Relaxed structures: Nb6SnS8

One point defect at a time was put into Nb6SnS8: S vacancy (6-fold site); O interstitial. The perfect cell has 30 atoms. Its lattice was held, and the atoms relaxed.

Nb6SnS8 (P-3), relaxed in PBEsol:
{"group": "P-3", "cell": {"a": 9.474, "c": 3.355}, "sites": [["Nb", "6g", 0.1145, 0.6273, 0.2489], ["S", "2d", "1/3", "2/3", 0.7494], ["S", "6g", 0.0552, 0.3391, 0.2519], ["Sn", "1a", 0, 0, 0]]}

Nb6SnS8 (P-3), relaxed in r2SCAN:
{"group": "P-3", "cell": {"a": 9.644, "c": 3.382}, "sites": [["Nb", "6g", 0.1101, 0.6235, 0.2489], ["S", "2d", "1/3", "2/3", 0.7497], ["S", "6g", 0.0561, 0.3414, 0.251], ["Sn", "1a", 0, 0, 0]]}

A neutral S vacancy (6-fold site) in Nb6SnS8 (P-3), 30-atom cell, relaxed in PBEsol:
{"group": "P3", "cell": {"a": 9.474, "c": 6.711}, "sites": [["Nb", "3d", 0.1075, 0.6247, 0.1164], ["Nb", "3d", 0.1166, 0.6278, 0.6164], ["Nb", "3d", 0.4879, 0.1148, 0.8617], ["Nb", "3d", 0.4879, 0.1148, 0.3711], ["S", "1b", "1/3", "2/3", 0.3615], ["S", "1b", "1/3", "2/3", 0.8712], ["S", "1c", "2/3", "1/3", 0.6164], ["S", "3d", 0.0492, 0.3366, 0.1164], ["S", "3d", 0.0529, 0.3362, 0.6164], ["S", "3d", 0.3442, 0.2843, 0.3691], ["S", "3d", 0.3442, 0.2843, 0.8637], ["Sn", "1a", 0, 0, 0.116], ["Sn", "1a", 0, 0, 0.6159]]}

A neutral S vacancy (6-fold site) in Nb6SnS8 (P-3), 30-atom cell, relaxed in r2SCAN:
{"group": "P3", "cell": {"a": 9.644, "c": 6.764}, "sites": [["Nb", "3d", 0.1025, 0.6171, 0.1164], ["Nb", "3d", 0.112, 0.621, 0.6164], ["Nb", "3d", 0.4842, 0.1111, 0.8609], ["Nb", "3d", 0.4843, 0.1111, 0.3719], ["S", "1b", "1/3", "2/3", 0.3615], ["S", "1b", "1/3", "2/3", 0.8712], ["S", "1c", "2/3", "1/3", 0.6164], ["S", "3d", 0.0497, 0.3343, 0.1164], ["S", "3d", 0.0545, 0.3343, 0.6164], ["S", "3d", 0.3499, 0.2895, 0.369], ["S", "3d", 0.35, 0.2895, 0.8638], ["Sn", "1a", 0, 0, 0.1164], ["Sn", "1a", 0, 0, 0.6153]]}

A neutral O interstitial in Nb6SnS8 (P-3), 30-atom cell, relaxed in PBEsol:
31
Lattice="0 0 -6.7109 4.7368 -8.2044 0 -4.7368 -8.2044 0" pbc="T T T"
Sn -0.187 -0.372 -6.522
S 0.036 -10.924 -5.868
S 1.812 -7.709 -5.863
Nb -0.633 -7.249 -5.881
S -2.821 -5.862 -5.876
Nb 1.94 -5.136 -5.89
Nb -1.182 -4.001 -5.862
S 1.141 -2.788 -5.868
S -1.036 -13.556 -4.211
Nb 1.277 -12.395 -4.206
Nb -1.848 -11.222 -4.176
S 2.909 -10.515 -4.213
Nb 0.692 -9.128 -4.218
S -1.745 -8.638 -4.197
S 0.052 -5.462 -4.209
Sn 4.429 -7.998 -3.45
S 0.059 -10.919 -2.524
S 1.807 -7.739 -2.512
Nb -0.63 -7.247 -2.524
S -2.767 -5.823 -2.513
Nb 1.936 -5.124 -2.516
Nb -1.156 -3.968 -2.547
S 1.127 -2.797 -2.516
O -4.372 -8.088 -1.621
Nb -1.842 -11.231 -0.86
S 2.908 -10.545 -0.859
S -1.679 -8.668 -0.853
S -1.031 -13.562 -0.85
Nb 1.264 -12.407 -0.83
Nb 0.722 -9.129 -0.819
S 0.043 -5.453 -0.84
